Relaxed structures: PtPd3Au2

One point defect at a time was put into PtPd3Au2: Au vacancy; Pd-on-Au antisite; Pt-on-Au antisite. The perfect cell has 24 atoms. Its lattice was held, and the atoms relaxed.

PtPd3Au2 (P4/mmm), relaxed in PBEsol (VASP):
{"group": "P4/mmm", "cell": {"a": 2.796, "c": 11.798}, "sites": [["Au", "2h", 0.5, 0.5, 0.169], ["Pd", "1a", 0, 0, 0], ["Pd", "2g", 0, 0, 0.339], ["Pt", "1d", 0.5, 0.5, 0.5]]}

PtPd3Au2 (P4/mmm), relaxed in r2SCAN+SOC (our DFT code):
{"group": "P4/mmm", "cell": {"a": 2.818, "c": 11.896}, "sites": [["Au", "2h", 0.5, 0.5, 0.169], ["Pd", "1a", 0, 0, 0], ["Pd", "2g", 0, 0, 0.3391], ["Pt", "1d", 0.5, 0.5, 0.5]]}

A neutral Au vacancy in PtPd3Au2 (P4/mmm), 24-atom cell, relaxed in r2SCAN (our DFT code):
{"group": "I4mm", "cell": {"a": 5.626, "c": 23.961}, "sites": [["Au", "2a", 0, 0, 0.1666], ["Au", "2a", 0, 0, 0.666], ["Au", "2a", 0, 0, 0.8347], ["Au", "4b", 0, 0.5, 0.1664], ["Au", "4b", 0, 0.5, 0.3349], ["Pd", "8c", 0.2473, 0.2473, 0.2521], ["Pd", "8c", 0.2474, 0.2474, 0.418], ["Pd", "8c", 0.2498, 0.2498, 0.08], ["Pt", "2a", 0, 0, 0.4986], ["Pt", "2a", 0, 0, 0.9995], ["Pt", "4b", 0, 0.5, 0.4986]]}

A neutral Au vacancy in PtPd3Au2 (P4/mmm), 24-atom cell, relaxed in PBEsol (VASP):
{"group": "I4mm", "cell": {"a": 5.592, "c": 23.596}, "sites": [["Au", "2a", 0, 0, 0.1667], ["Au", "2a", 0, 0, 0.6663], ["Au", "2a", 0, 0, 0.8345], ["Au", "4b", 0, 0.5, 0.1666], ["Au", "4b", 0, 0.5, 0.3347], ["Pd", "8c", 0.2471, 0.2471, 0.2521], ["Pd", "8c", 0.2473, 0.2473, 0.4177], ["Pd", "8c", 0.2498, 0.2498, 0.0802], ["Pt", "2a", 0, 0, 0.4987], ["Pt", "2a", 0, 0, 0.9993], ["Pt", "4b", 0, 0.5, 0.4986]]}

A neutral Au vacancy in PtPd3Au2 (P4/mmm), 24-atom cell, relaxed in r2SCAN+SOC (our DFT code):
{"group": "I4mm", "cell": {"a": 5.636, "c": 23.792}, "sites": [["Au", "2a", 0, 0, 0.1666], ["Au", "2a", 0, 0, 0.6663], ["Au", "2a", 0, 0, 0.8345], ["Au", "4b", 0, 0.5, 0.1665], ["Au", "4b", 0, 0.5, 0.3348], ["Pd", "8c", 0.2472, 0.2472, 0.2521], ["Pd", "8c", 0.2476, 0.2476, 0.4178], ["Pd", "8c", 0.2499, 0.2499, 0.0801], ["Pt", "2a", 0, 0, 0.4986], ["Pt", "2a", 0, 0, 0.9995], ["Pt", "4b", 0, 0.5, 0.4986]]}

A neutral Pd-on-Au antisite in PtPd3Au2 (P4/mmm), 24-atom cell, relaxed in r2SCAN (our DFT code):
{"group": "I4mm", "cell": {"a": 5.626, "c": 23.961}, "sites": [["Au", "2a", 0, 0, 0.1654], ["Au", "2a", 0, 0, 0.6658], ["Au", "2a", 0, 0, 0.8347], ["Au", "4b", 0, 0.5, 0.1657], ["Au", "4b", 0, 0.5, 0.3347], ["Pd", "2a", 0, 0, 0.335], ["Pd", "8c", 0.2487, 0.2487, 0.2508], ["Pd", "8c", 0.2492, 0.2492, 0.4191], ["Pd", "8c", 0.2498, 0.2498, 0.5801], ["Pt", "2a", 0, 0, 0.4995], ["Pt", "2a", 0, 0, 0.9994], ["Pt", "4b", 0, 0.5, 0.4996]]}

A neutral Pd-on-Au antisite in PtPd3Au2 (P4/mmm), 24-atom cell, relaxed in PBEsol (VASP):
{"group": "I4mm", "cell": {"a": 5.592, "c": 23.596}, "sites": [["Au", "2a", 0, 0, 0.1655], ["Au", "2a", 0, 0, 0.666], ["Au", "2a", 0, 0, 0.8346], ["Au", "4b", 0, 0.5, 0.1659], ["Au", "4b", 0, 0.5, 0.3346], ["Pd", "2a", 0, 0, 0.3348], ["Pd", "8c", 0.2486, 0.2486, 0.2508], ["Pd", "8c", 0.2491, 0.2491, 0.4189], ["Pd", "8c", 0.2498, 0.2498, 0.5803], ["Pt", "2a", 0, 0, 0.4996], ["Pt", "2a", 0, 0, 0.9994], ["Pt", "4b", 0, 0.5, 0.4996]]}

A neutral Pd-on-Au antisite in PtPd3Au2 (P4/mmm), 24-atom cell, relaxed in r2SCAN+SOC (our DFT code):
{"group": "I4mm", "cell": {"a": 5.636, "c": 23.792}, "sites": [["Au", "2a", 0, 0, 0.1655], ["Au", "2a", 0, 0, 0.6658], ["Au", "2a", 0, 0, 0.8346], ["Au", "4b", 0, 0.5, 0.1658], ["Au", "4b", 0, 0.5, 0.3346], ["Pd", "2a", 0, 0, 0.3349], ["Pd", "8c", 0.2489, 0.2489, 0.2507], ["Pd", "8c", 0.2492, 0.2492, 0.419], ["Pd", "8c", 0.2499, 0.2499, 0.5803], ["Pt", "2a", 0, 0, 0.4996], ["Pt", "2a", 0, 0, 0.9995], ["Pt", "4b", 0, 0.5, 0.4996]]}

A neutral Pt-on-Au antisite in PtPd3Au2 (P4/mmm), 24-atom cell, relaxed in r2SCAN (our DFT code):
{"group": "I4mm", "cell": {"a": 5.626, "c": 23.961}, "sites": [["Au", "2a", 0, 0, 0.165], ["Au", "2a", 0, 0, 0.6664], ["Au", "2a", 0, 0, 0.8348], ["Au", "4b", 0, 0.5, 0.1658], ["Au", "4b", 0, 0.5, 0.3347], ["Pd", "8c", 0.248, 0.248, 0.251], ["Pd", "8c", 0.2486, 0.2486, 0.4189], ["Pd", "8c", 0.2497, 0.2497, 0.5802], ["Pt", "2a", 0, 0, 0.3351], ["Pt", "2a", 0, 0, 0.4999], ["Pt", "2a", 0, 0, 0.9988], ["Pt", "4b", 0, 0.5, 0.4996]]}

A neutral Pt-on-Au antisite in PtPd3Au2 (P4/mmm), 24-atom cell, relaxed in PBEsol (VASP):
{"group": "I4mm", "cell": {"a": 5.592, "c": 23.596}, "sites": [["Au", "2a", 0, 0, 0.1652], ["Au", "2a", 0, 0, 0.6664], ["Au", "2a", 0, 0, 0.8346], ["Au", "4b", 0, 0.5, 0.1658], ["Au", "4b", 0, 0.5, 0.3345], ["Pd", "8c", 0.2481, 0.2481, 0.2509], ["Pd", "8c", 0.2486, 0.2486, 0.4187], ["Pd", "8c", 0.2497, 0.2497, 0.5804], ["Pt", "2a", 0, 0, 0.3348], ["Pt", "2a", 0, 0, 0.4999], ["Pt", "2a", 0, 0, 0.9989], ["Pt", "4b", 0, 0.5, 0.4997]]}

A neutral Pt-on-Au antisite in PtPd3Au2 (P4/mmm), 24-atom cell, relaxed in r2SCAN+SOC (our DFT code):
{"group": "I4mm", "cell": {"a": 5.636, "c": 23.792}, "sites": [["Au", "2a", 0, 0, 0.1651], ["Au", "2a", 0, 0, 0.6663], ["Au", "2a", 0, 0, 0.8347], ["Au", "4b", 0, 0.5, 0.1658], ["Au", "4b", 0, 0.5, 0.3345], ["Pd", "8c", 0.2481, 0.2481, 0.2509], ["Pd", "8c", 0.2485, 0.2485, 0.4188], ["Pd", "8c", 0.2498, 0.2498, 0.5803], ["Pt", "2a", 0, 0, 0.3349], ["Pt", "2a", 0, 0, 0.5], ["Pt", "2a", 0, 0, 0.9989], ["Pt", "4b", 0, 0.5, 0.4997]]}
